Ba2MnTeO6 (I4/mmm)

The starting structure is Crystallography Open Database 2002143.

Method
VASP relaxed the atoms and the lattice in PBE+U, with PBE PAW potentials (O, Mn_pv, Te, Ba_sv_GW), a 520 eV cutoff, Gaussian smearing of 0.05 eV, U = 3.9 eV on Mn d and 4×4×3 k-points along the computed cell's own vectors. r2SCAN was run once at that geometry, with no U, from the same starting spins. The spins are collinear and spin–orbit coupling is left out, so no moment has an orbital part. An atom's moment is the part within a sphere round it, so the atoms' moments needn't add up to the cell's. In a test, such moments on V to Ni lay typically 0.2 to 0.4 μB from measured ordered moments. In a test, a search of spin orders like the one below ended with antiparallel spins for three in four known antiferromagnets, and with parallel ones for seven in eight ferromagnets.

Computing times, on virtual CPUs of a shared Intel Xeon server
Method | k-points | Work | Runs | Total CPU time
PBE+U (VASP) | 4×4×3 | 1 cell of 20 atoms, relaxed | 8 | 1.8 h
r2SCAN (VASP) | 4×4×3 | 1 cell of 20 atoms, fixed geometry | 1 | 70 min
A total includes any relaxation, mostly from another method's geometry, and further runs for band edges, spin states, other properties or references, whose cells and meshes can differ.

The relaxed crystal lies within 0.1 Å of the higher symmetry Fm-3m. In a test of crystals so near a higher symmetry, about one in twenty had stopped over 1 meV per atom short of its minimum. The PBE+U formation energy is against the pure elements, each relaxed by the same method but with no U on Mn. It includes the fitted corrections of Wang et al. (2021) that the Materials Project uses: −0.687 eV for each O and −1.668 eV for each Mn. In a test on known compounds, such values lay typically 0.05 eV per atom from measured enthalpies, and over 0.18 in one case of ten. It doesn't show whether the crystal is stable against other compounds.

Structure
The crystal is tetragonal (I4/mmm). Its 20-atom cell in extended XYZ format, in Å:
20
Lattice="0 4.1583 4.1583 0 -4.1583 4.1583 8.2998 0 0" pbc="T T T"
O 4.15 -2.191 4.158
O 4.15 0 1.967
O 6.117 0 0
O 4.15 0 6.349
O 4.15 2.191 4.158
O 2.183 0 0
O 0 1.967 4.158
O 0 0 6.126
O 1.967 0 4.158
O 0 0 2.191
O 0 -1.967 4.158
O 6.332 0 4.158
Mn 0 0 0
Mn 4.15 0 4.158
Te 4.15 0 0
Te 0 0 4.158
Ba 2.075 2.079 2.079
Ba 6.225 2.079 2.079
Ba 6.225 -2.079 2.079
Ba 2.075 -2.079 2.079

Spin moments in μB, in the same order of atoms:
PBE+U: −0.01 −0.01 −0.01 −0.01 −0.01 −0.01 0.01 0.01 0.01 0.01 0.01 0.01 4.57 −4.57 −0.02 0.02 0.00 0.00 0.00 0.00
r2SCAN: −0.02 −0.02 0.00 −0.02 −0.02 0.00 0.02 0.02 0.00 0.02 0.02 0.00 4.47 −4.47 −0.02 0.02 0.00 0.00 0.00 0.00

Results
Net spin moment of the 20-atom cell: PBE+U gives 0.00 μB, r2SCAN gives 0.00 μB
Formation energy: PBE+U gives −2.508 eV/atom
Volume: PBE+U gives 14.35 Å³ per atom

In PBE+U the state given has antiparallel spins that cancel, and a gap at the computed k-points. Its spins started with sizes of 5 μB on Mn. The cell was doubled to hold this order. The crystal was first relaxed from a start with parallel spins, and two other patterns of signs were then tried at that geometry. The lower lay 29 meV per atom of Mn below the first state, so it was relaxed in its turn and is the one given. The first had parallel spins, with a net moment of 10.00 μB for this cell. An order that wasn't tried may lie lower. The relaxation kept the symmetry of the atoms and their starting spins. Any distortions of under 0.02 Å were then averaged out. The crystal started in the space group Fm-3m and ended in I4/mmm. That change may belong to this one state at 0 K, and need not be seen in a sample.